Computed properties of Cs2AgInCl4F2 (I4/mmm)

Cs2AgInCl4F2 was derived from Cs2AgInCl6 (Fm-3m) by replacing 33.3% of the Cl by F in an ordered pattern.

VASP relaxed the cell in r2SCAN, with PBE PAW potentials (F, Cl, Ag, In_d, Cs_sv), a 520 eV cutoff, Gaussian smearing of 0.02 eV. That geometry also served for the hybrid HSE06@PBE (GPAW). A copy was also relaxed with PBEsol (VASP).

Computing times, on virtual CPUs of a shared Intel Xeon server
Method | k-points | One run
r2SCAN (VASP) | 4×4×4 | not given
r2SCAN (GPAW) | 4×4×4 | 4.8 min on 8 CPUs
PBEsol (VASP) | 4×4×4 | not given
HSE06@PBE (GPAW) | 2×2×2 | 1.9 min on 2 CPUs
One run is the wall time to compute the 10-atom cell from scratch, at fixed geometry with those k-points, plus any analysis of its bands, orbitals and charges, which differs between methods.

A machine-learned potential finds that this structure, once disturbed, distorts and gains at least 13 meV per atom.

The crystal is tetragonal (I4/mmm). Its primitive cell in extended XYZ format, in Å:
10
Lattice="5.7348 2.3822 -3.307 6.0692 2.1458 3.7166 5.7348 -4.0551 0.4096" pbc="T T T"
Cl 7.215 1.336 -1.494
Cl 7.215 -1.962 0.41
Cl 10.324 -0.863 2.313
Cl 10.324 2.435 0.41
F 7.26 1.304 2.258
F 10.278 -0.831 -1.439
Ag 8.769 0.236 0.41
In 0 0 0
Cs 13.154 0.355 0.614
Cs 4.385 0.118 0.205

Cs has 8 Cl at 3.52 Å; In has 4 Cl at 2.56 and 2 F at 2.06 Å; Ag has 4 Cl at 2.69 and 2 F at 2.61 Å.

At 0 K, the machine-learned potential PET-MAD-S 1.6 finds it unstable, with imaginary vibration at the zone centre (down to 48i cm⁻¹).

Band gap (eV): r2SCAN gives 1.97, HSE06@PBE gives 2.87, PBEsol gives 1.15
Formation energy (eV/atom): r2SCAN gives −1.965, PBEsol gives −1.730
Volume per atom (Å³): r2SCAN gives 25.84, PBEsol gives 25.11
Harmonic-mean electron mass (m_e): r2SCAN gives 0.368, PBEsol gives 0.343

In r2SCAN the gap is direct; the valence edge is mainly Ag d and Cl p; the conduction edge is mainly In s and Ag s.